Relaxed structures: Ge2SSe

Biaxial strain was applied to Ge2SSe in the (010) plane. Positive strain is tensile. Indices refer to the conventional cell of the ordered crystal (Pmn21). The atoms and the rest of the lattice relaxed, so that the only stress is the imposed one.

Ge2SSe (Pmn21), -3% biaxial strain in the (010) plane, relaxed in rev-vdW-DF2 (VASP):
{"group": "Pmn2_1", "cell": {"a": 3.672, "b": 21.821, "c": 4.233}, "sites": [["Ge", "2a", 0, 0.0659, 0.5995], ["Ge", "2a", 0, 0.3126, 0.9089], ["Ge", "2a", 0, 0.5617, 0.6221], ["Ge", "2a", 0, 0.8138, 0.8703], ["S", "2a", 0, 0.201, 0.9918], ["S", "2a", 0, 0.4518, 0.5036], ["Se", "2a", 0, 0.6967, 0.9917], ["Se", "2a", 0, 0.9469, 0.5121]]}

Ge2SSe (Pmn21), -1.5% biaxial strain in the (010) plane, relaxed in rev-vdW-DF2 (VASP):
{"group": "Pmn2_1", "cell": {"a": 3.728, "b": 21.717, "c": 4.299}, "sites": [["Ge", "2a", 0, 0.0658, 0.6018], ["Ge", "2a", 0, 0.3123, 0.9051], ["Ge", "2a", 0, 0.5613, 0.6256], ["Ge", "2a", 0, 0.8137, 0.8679], ["S", "2a", 0, 0.2009, 0.9968], ["S", "2a", 0, 0.4515, 0.5002], ["Se", "2a", 0, 0.6968, 0.9961], ["Se", "2a", 0, 0.947, 0.5064]]}

Ge2SSe (Pmn21), +1.5% biaxial strain in the (010) plane, relaxed in rev-vdW-DF2 (VASP):
{"group": "Pmn2_1", "cell": {"a": 3.842, "b": 21.478, "c": 4.429}, "sites": [["Ge", "2a", 0, 0.0661, 0.6069], ["Ge", "2a", 0, 0.3124, 0.8987], ["Ge", "2a", 0, 0.5611, 0.6322], ["Ge", "2a", 0, 0.8138, 0.8628], ["S", "2a", 0, 0.2008, 0.0073], ["S", "2a", 0, 0.4514, 0.4915], ["Se", "2a", 0, 0.6971, 0.006], ["Se", "2a", 0, 0.9473, 0.4946]]}

Ge2SSe (Pmn21), +3% biaxial strain in the (010) plane, relaxed in rev-vdW-DF2 (VASP):
{"group": "Pmn2_1", "cell": {"a": 3.899, "b": 21.313, "c": 4.495}, "sites": [["Ge", "2a", 0, 0.0664, 0.608], ["Ge", "2a", 0, 0.3127, 0.8962], ["Ge", "2a", 0, 0.5613, 0.6357], ["Ge", "2a", 0, 0.814, 0.8603], ["S", "2a", 0, 0.2009, 0.0133], ["S", "2a", 0, 0.4514, 0.4871], ["Se", "2a", 0, 0.6971, 0.0122], ["Se", "2a", 0, 0.9474, 0.4873]]}

Ge2SSe (Pmn21), +3% biaxial strain in the (010) plane, other dimensions held, relaxed in rev-vdW-DF2 (VASP):
{"group": "Pmn2_1", "cell": {"a": 3.899, "b": 21.596, "c": 4.495}, "sites": [["Ge", "2a", 0, 0.0651, 0.6094], ["Ge", "2a", 0, 0.3114, 0.8956], ["Ge", "2a", 0, 0.5604, 0.6348], ["Ge", "2a", 0, 0.8132, 0.8604], ["S", "2a", 0, 0.201, 0.012], ["S", "2a", 0, 0.4519, 0.4872], ["Se", "2a", 0, 0.6976, 0.0104], ["Se", "2a", 0, 0.9476, 0.4902]]}
